Monoclinic In2Ga3Sb5 from first principles

In2Ga3Sb5 was modelled from In2Ga3As5 (Cm; itself made from GaAs by substitution) by replacing As by Sb.

How was it computed?
The geometry is from HSE06 (VASP, 520 eV cutoff) under symmetry constraints. Values from r2SCAN (VASP) and the machine-learned potential PET-OMat-S follow a separate relaxation.

Computing times, on virtual CPUs of a shared Intel Xeon server
Method | k-points | One run
HSE06 (VASP) | 3×3×3 | 11 min on 16 CPUs
r2SCAN (VASP) | 6×6×6 | 3.4 min on 12 CPUs
HSE12s (VASP) | 3×3×3 | 6.5 min on 16 CPUs
PET-OMat-S | n/a | under 1 s on 1 CPU
One run is the wall time to compute the 10-atom cell from scratch, at fixed geometry with those k-points, plus any analysis of its bands, orbitals and charges, which differs between methods. Semilocal runs correct the energies, forces and stresses of HSE06 (VASP) for a coarse k-mesh, and a single run's time leaves them out.

Spin-orbit coupling is left out of the properties listed below, though the crystal holds Sb. The HSE06 k-mesh is coarse, which can put its gap about 0.1 eV off.

Where are the atoms?
{"space_group": "Cm (No. 8)", "abc_angstrom": [14.754, 4.452, 10.925], "angles": [90, 119.36, 90], "sites": [["Ga", "2a", 0.0052, 0, 0.0103], ["Ga", "2a", 0.5943, 0, 0.3896], ["Ga", "2a", 0.7991, 0, 0.2], ["Sb", "2a", 0.7894, 0, 0.4371], ["Sb", "2a", 0.4129, 0, 0.8663], ["Sb", "2a", 0.9962, 0, 0.249], ["Sb", "2a", 0.6006, 0, 0.6368], ["Sb", "2a", 0.2013, 0, 0.0599], ["In", "2a", 0.2034, 0, 0.8025], ["In", "2a", 0.3978, 0, 0.5984]]}

What does the calculation predict?
Band gap (eV): HSE06 gives 0.47, r2SCAN gives 0.12
Formation energy (eV/atom): HSE06 gives −0.228, r2SCAN gives −0.223, PET-OMat-S gives −0.119
Volume per atom (Å³): HSE06 gives 31.27, r2SCAN gives 31.31, PET-OMat-S gives 32.53
Bulk modulus (GPa): PET-OMat-S gives 40

In HSE06 the valence edge is mainly Sb p; the conduction edge is mainly Sb s and Ga s. VdW-DF2 in the program VASP disagrees on the volume per atom, giving 35.75 Å³.

What is known of its stability?
At 0 K, PET-OMat-S finds no imaginary vibration in a supercell of 40 atoms.